Relaxed structures: Ir3Rh

Films of Ir3Rh with (0001) faces were cut to different thicknesses. Each has the bulk's composition, and bare surfaces. The in-plane lattice was held at the bulk's, and all atoms relaxed.

Ir3Rh (P63/mmc), relaxed in r2SCAN (VASP):
{"group": "P6_3/mmc", "cell": {"a": 5.435, "c": 8.867}, "sites": [["Ir", "6g", 0, 0.5, 0], ["Ir", "6h", 0.1658, 0.3316, 0.75], ["Rh", "2a", 0, 0, 0], ["Rh", "2c", "1/3", "2/3", 0.25]]}

Ir3Rh (P63/mmc), relaxed in PBEsol (Quantum ESPRESSO):
{"group": "P6_3/mmc", "cell": {"a": 5.405, "c": 8.815}, "sites": [["Ir", "6g", 0, 0.5, 0], ["Ir", "6h", 0.1659, 0.3319, 0.75], ["Rh", "2a", 0, 0, 0], ["Rh", "2c", "1/3", "2/3", 0.25]]}

Ir3Rh (P63/mmc), relaxed in r2SCAN-L (VASP):
{"group": "P6_3/mmc", "cell": {"a": 5.468, "c": 8.919}, "sites": [["Ir", "6g", 0, 0.5, 0], ["Ir", "6h", 0.1659, 0.3317, 0.75], ["Rh", "2a", 0, 0, 0], ["Rh", "2c", "1/3", "2/3", 0.25]]}

The (0001) surface of Ir3Rh (P63/mmc), 4.4 Å film, relaxed in r2SCAN (VASP):
8
Lattice="5.4358 0 0 -2.7179 4.7075 0 0 0 15.2045" pbc="T T F"
Rh 0 0 6.486
Ir -1.353 2.357 6.553
Ir 1.353 2.357 6.553
Ir 0 4.7 6.553
Ir 1.353 0.781 8.651
Ir 4.083 0.781 8.651
Rh 0 3.138 8.718
Ir 2.718 3.146 8.651

The (0001) surface of Ir3Rh (P63/mmc), 4.4 Å film, relaxed in PBEsol (Quantum ESPRESSO):
8
Lattice="5.4047 0 0 -2.7024 4.6806 0 0 0 15.2045" pbc="T T F"
Rh 0 0 6.497
Ir -1.347 2.343 6.557
Ir 1.347 2.343 6.557
Ir 0 4.675 6.557
Ir 1.347 0.777 8.647
Ir 4.058 0.777 8.647
Ir 2.702 3.126 8.647
Rh 0 3.12 8.707

The (0001) surface of Ir3Rh (P63/mmc), 6.6 Å film, relaxed in r2SCAN (VASP):
12
Lattice="5.4358 0 0 -2.7179 4.7075 0 0 0 17.409" pbc="T T F"
Rh 0 0 6.508
Ir 2.718 0.006 6.531
Ir 1.364 2.351 6.531
Ir 4.072 2.351 6.531
Ir 1.35 0.779 8.704
Ir 4.086 0.779 8.704
Rh 0 3.138 8.704
Ir 2.718 3.149 8.704
Rh 0 0 10.9
Ir 2.718 0.006 10.878
Ir 1.364 2.351 10.878
Ir 4.072 2.351 10.878

The (0001) surface of Ir3Rh (P63/mmc), 6.6 Å film, relaxed in PBEsol (Quantum ESPRESSO):
12
Lattice="5.4047 0 0 -2.7024 4.6806 0 0 0 17.409" pbc="T T F"
Rh 0 0 6.524
Ir 2.702 0.006 6.542
Ir 1.356 2.337 6.542
Ir 4.049 2.337 6.542
Ir 1.343 0.775 8.704
Ir 4.062 0.775 8.704
Rh 0 3.12 8.704
Ir 2.702 3.13 8.704
Rh 0 0 10.884
Ir 2.702 0.006 10.867
Ir 1.356 2.337 10.867
Ir 4.049 2.337 10.867

The (0001) surface of Ir3Rh (P63/mmc), 11.0 Å film, relaxed in r2SCAN (VASP):
20
Lattice="5.4358 0 0 -2.7179 4.7075 0 0 0 21.8179" pbc="T T F"
Rh 0 0 6.49
Ir 2.718 0 6.518
Ir -1.359 2.354 6.518
Ir 1.359 2.354 6.518
Ir 1.35 0.779 8.696
Ir 4.086 0.779 8.696
Rh 0 3.138 8.712
Ir 2.718 3.149 8.696
Rh 0 0 10.909
Ir 2.718 0 10.909
Ir -1.359 2.354 10.909
Ir 1.359 2.354 10.909
Ir 0 1.559 13.122
Rh 2.718 1.569 13.106
Ir -1.368 3.928 13.122
Ir 1.368 3.928 13.122
Rh 0 0 15.327
Ir 2.718 0 15.3
Ir -1.359 2.354 15.3
Ir 1.359 2.354 15.3

The (0001) surface of Ir3Rh (P63/mmc), 11.0 Å film, relaxed in PBEsol (Quantum ESPRESSO):
20
Lattice="5.4047 0 0 -2.7024 4.6806 0 0 0 21.8179" pbc="T T F"
Rh 0 0 6.517
Ir 2.702 0.001 6.542
Ir 1.352 2.34 6.542
Ir 4.053 2.34 6.542
Ir 1.343 0.775 8.709
Ir 4.062 0.775 8.709
Rh 0 3.12 8.722
Ir 2.702 3.13 8.709
Rh 0 0 10.909
Ir 2.702 0 10.909
Ir -1.351 2.34 10.909
Ir 1.351 2.34 10.909
Ir 0 1.551 13.109
Rh 2.702 1.56 13.096
Ir -1.359 3.905 13.109
Ir 1.359 3.905 13.109
Rh 0 0 15.3
Ir -1.35 2.341 15.276
Ir 1.35 2.341 15.276
Ir 0 4.68 15.276
